Orthorhombic TiMoSi from first principles

This crystal was modelled from ZrMoSi (Fmmm; itself made from Ta2Si by substitution) by replacing Zr by Ti.

We optimised the atoms and lattice with plane-wave r2SCAN, keeping the symmetry. For comparison we relaxed it with the hybrid HSE06.

Computing times, on virtual CPUs of a shared AMD EPYC server
Method | k-points | One run
r2SCAN | 10×10×10 | 45 s on 1 CPU
r2SCAN+SOC | 10×10×10 | 2 min on 2 CPUs
HSE06 | 8×8×8 | 57 s on 4 CPUs
One run is the wall time to compute the 6-atom cell from scratch, at fixed geometry with those k-points, plus any analysis of its bands, orbitals and charges, which differs between methods.

The plasma energy is the unscreened one, from the bands' slopes on the Fermi surface, which was sampled on a fine grid of its own, and not on the k-mesh. It is not the plasmon's energy, which is shifted by transitions between bands. Among metals that have been measured, Drude fits to optical data mostly come within 10% of such values for simple and noble metals. They are up to about 40% lower for transition metals and their compounds, and lower still for strongly correlated ones. The mean over directions is a root mean square. The resistivity is only the part that phonons cause in a perfect, ordered crystal, by the Boltzmann equation with harmonic phonons and no thermal expansion. In tests, half of 74 compounds measured 1.1 to 2 times r2SCAN's value, or 1.2 to 2.1 times PBEsol's, in part from their defects. A quarter measured more, carbides often several times as much, and a few about a third less than was computed. With a mean free path under about 3 nm a real metal's resistivity begins to saturate. That is left out, and may be why PBEsol puts titanium's and vanadium's about 25% high. Vanadium's is 60% high in r2SCAN, which makes its coupling too strong. The mean over directions is the inverse of the mean conductivity, and is near a polycrystal's value. HSE06 tends to make a metal's bands too wide and its moments too large, so a GGA is often nearer to measurement.

The crystal is orthorhombic (Fmmm). Its primitive cell in JSON:
{"lattice_angstrom": [[0.0, 4.298, 4.1471], [2.4864, 0.0, 4.1471], [2.4864, 4.298, 0.0]], "species": ["Si", "Si", "Ti", "Ti", "Mo", "Mo"], "fractional": [[0.25, 0.25, 0.25], [0.75, 0.75, 0.75], [0.1625, 0.1625, 0.8375], [0.8375, 0.8375, 0.1625], [0.3456, 0.6544, 0.3456], [0.6544, 0.3456, 0.6544]]}

Formation energy (eV/atom): r2SCAN gives −0.576, HSE06 gives −0.577
Volume per atom (Å³): r2SCAN gives 14.77, HSE06 gives 14.60
Resistivity from phonons at 300 K (mean over directions), in μΩ cm: r2SCAN gives 50.7
Drude plasma energy (mean over directions), in eV: r2SCAN gives 3.58

It has no band gap in r2SCAN, and the states at the Fermi level are mainly Ti d and Mo d. It has none in HSE06 either.

At 0 K, r2SCAN finds no imaginary vibration in a supercell of 162 atoms.